Computed properties of TaWMoAl (F-43m)

This crystal was derived from TiWMoAl (F-43m; itself made from Ti2MoAl by substitution) by replacing Ti by Ta.

PBE: plane-wave DFT (VASP), gave the structure
SevenNet-l3i5: machine-learned potential, relaxed for itself

Computing times, on virtual CPUs of a shared server
Method | k-points | One run
PBE (VASP) | 10×10×10 | not given
r2SCAN (GPAW) | 10×10×10 | 2.4 min on 2 CPUs
SevenNet-l3i5 | n/a | under 1 s on 1 CPU
One run is the wall time to compute the 4-atom cell from scratch, at fixed geometry with those k-points, plus any analysis of its bands, orbitals and charges, which differs between methods.

A machine-learned potential finds that this structure, once disturbed, distorts and gains at least 19 meV per atom. The plasma energy is the unscreened one, from the bands' slopes on the Fermi surface, which was sampled on a fine grid of its own, and not on the k-mesh. It is not the plasmon's energy, which is shifted by transitions between bands. Among metals that have been measured, Drude fits to optical data mostly come within 10% of such values for simple and noble metals. They are up to about 40% lower for transition metals and their compounds, and lower still for strongly correlated ones. Spin-orbit coupling can matter with Ta and W: in tests on metals with 5d elements, it lowered the plasma energy by 5% typically and 17% at most. The product ρλ of resistivity and mean free path follows from the Fermi surface alone, which was sampled on a fine grid of its own, and not on the k-mesh. It assumes one mean free path λ for all electrons, and gives neither ρ nor λ by itself. The smaller it is, the less resistivity a thin film's or wire's surfaces add. As a guide to real films it is rough: among metals that have been measured, fits to resistivity against thickness match it for some, and are larger for most, at times tenfold. Spin-orbit coupling can matter with Ta and W: in tests on W and Pt, it raised ρλ by 10 to 25%.

The crystal is cubic (F-43m). Its primitive cell in extended XYZ format, in Å:
4
Lattice="0 3.1914 3.1914 3.1914 0 3.1914 3.1914 3.1914 0" pbc="T T T"
Al 3.191 3.191 3.191
Ta 1.596 1.596 1.596
Mo 0 0 0
W 4.787 4.787 4.787

Formation energy (eV/atom): PBE gives 0.070, SevenNet-l3i5 gives −0.099
Volume per atom (Å³): PBE gives 16.25, SevenNet-l3i5 gives 15.97
Drude plasma energy (mean over directions), in eV: PBE gives 5.32
Resistivity times mean free path, ρλ (mean over directions), in 10⁻¹⁶ Ω m²: PBE gives 7.0

It has no band gap in PBE, and the states at the Fermi level are mainly Ta d and W d.

At 0 K, PBE finds no imaginary vibration at the zone centre. In PBE it is unstable against its elements.